MgLa2TlN (P4/mmm)

This crystal was modelled from MgLa2InN (P4/mmm) by replacing In by Tl.

We optimised the atoms and lattice with plane-wave PBEsol in our DFT code, keeping the symmetry. For comparison we relaxed it with the hybrid HSE06 (our DFT code), the machine-learned potential SevenNet-l3i5 and r2SCAN-L (VASP).

Computing times, on virtual CPUs of a shared AMD EPYC server
Method | k-points | One run
PBEsol (our DFT code) | 8×8×9 | 21 s on 1 CPU
r2SCAN-L (VASP) | 8×8×9 | not given
r2SCAN (VASP) | 8×8×9 | not given
HSE06 (our DFT code) | 7×7×7 | 34 s on 4 CPUs
SevenNet-l3i5 | n/a | under 1 s on 1 CPU
One run is the wall time to compute the 5-atom cell from scratch, at fixed geometry with those k-points, plus any analysis of its bands, orbitals and charges, which differs between methods.

HSE06 tends to make a metal's bands too wide and its moments too large, so a GGA is often nearer to measurement. r2SCAN-L is an orbital-free form of r2SCAN, which takes the density's Laplacian in place of the kinetic energy density. The density of states is a broadened average over interpolated bands, and can be 20% or more from the value at the Fermi level itself.

data_MgLa2TlN
_symmetry_space_group_name_H-M 'P4/mmm'
_symmetry_Int_Tables_number 123
_cell_length_a 5.086
_cell_length_b 5.086
_cell_length_c 4.487
_cell_angle_alpha 90
_cell_angle_beta 90
_cell_angle_gamma 90
loop_
_atom_site_label
_atom_site_fract_x
_atom_site_fract_y
_atom_site_fract_z
N1 0 0 0.5
Mg1 0 0 0
Tl1 0.5 0.5 0
La1 0 0.5 0.5

At 0 K, PBEsol finds no imaginary vibration at the zone centre, though SevenNet-l3i5 finds it unstable, with imaginary vibration in a supercell of 80 atoms (down to 32i cm⁻¹).

Property | PBEsol | HSE06 | SevenNet-l3i5 | r2SCAN-L
Formation energy (eV/atom) | −0.761 | −0.786 | −0.715 | −0.786
Volume per atom (Å³) | 23.21 | 23.89 | 23.92 | 23.87
Bulk modulus (GPa) | 74 | 73 | 70 | n/a
Density of states at E_F (states/eV per atom) | 0.37 | 0.20 | n/a | 0.32
Shear modulus (GPa) | 45 | 47 | 29 | n/a
Debye temperature from elasticity (K) | 284 | 293 | 231 | n/a
Highest phonon at Γ (cm⁻¹) | 329 | 338 | 366 | n/a

It has no band gap in PBEsol. It has none in HSE06 either.